Relaxed structures: CrPt3

The amount of Au in CrPt3 was varied, by putting it in place of one Cr atom in cells of 32 and 16 atoms. In each cell the atoms and the lattice relaxed.

Au substituting for Cr in CrPt3 (Pm-3m), 12.5% Au, spin-polarized, relaxed in PBEsol:
{"group": "Pm-3m", "cell": {"a": 7.746}, "sites": [["Au", "1a", 0, 0, 0], ["Cr", "1b", 0.5, 0.5, 0.5], ["Cr", "3c", 0, 0.5, 0.5], ["Cr", "3d", 0, 0, 0.5], ["Pt", "12i", 0, 0.2554, 0.2554], ["Pt", "12j", 0.2513, 0.2513, 0.5]]}

Au substituting for Cr in CrPt3 (Pm-3m), 12.5% Au, spin-polarized, relaxed in r2SCAN:
{"group": "Pm-3m", "cell": {"a": 7.813}, "sites": [["Au", "1a", 0, 0, 0], ["Cr", "1b", 0.5, 0.5, 0.5], ["Cr", "3c", 0, 0.5, 0.5], ["Cr", "3d", 0, 0, 0.5], ["Pt", "12i", 0, 0.2549, 0.2549], ["Pt", "12j", 0.2514, 0.2514, 0.5]]}

Au substituting for Cr in CrPt3 (Pm-3m), 25% Au, spin-polarized, relaxed in PBEsol:
{"group": "Im-3m", "cell": {"a": 7.77}, "sites": [["Au", "2a", 0, 0, 0], ["Cr", "6b", 0, 0, 0.5], ["Pt", "24h", 0, 0.2542, 0.2542]]}

Au substituting for Cr in CrPt3 (Pm-3m), 25% Au, spin-polarized, relaxed in r2SCAN:
{"group": "Im-3m", "cell": {"a": 7.84}, "sites": [["Au", "2a", 0, 0, 0], ["Cr", "6b", 0, 0, 0.5], ["Pt", "24h", 0, 0.2536, 0.2536]]}
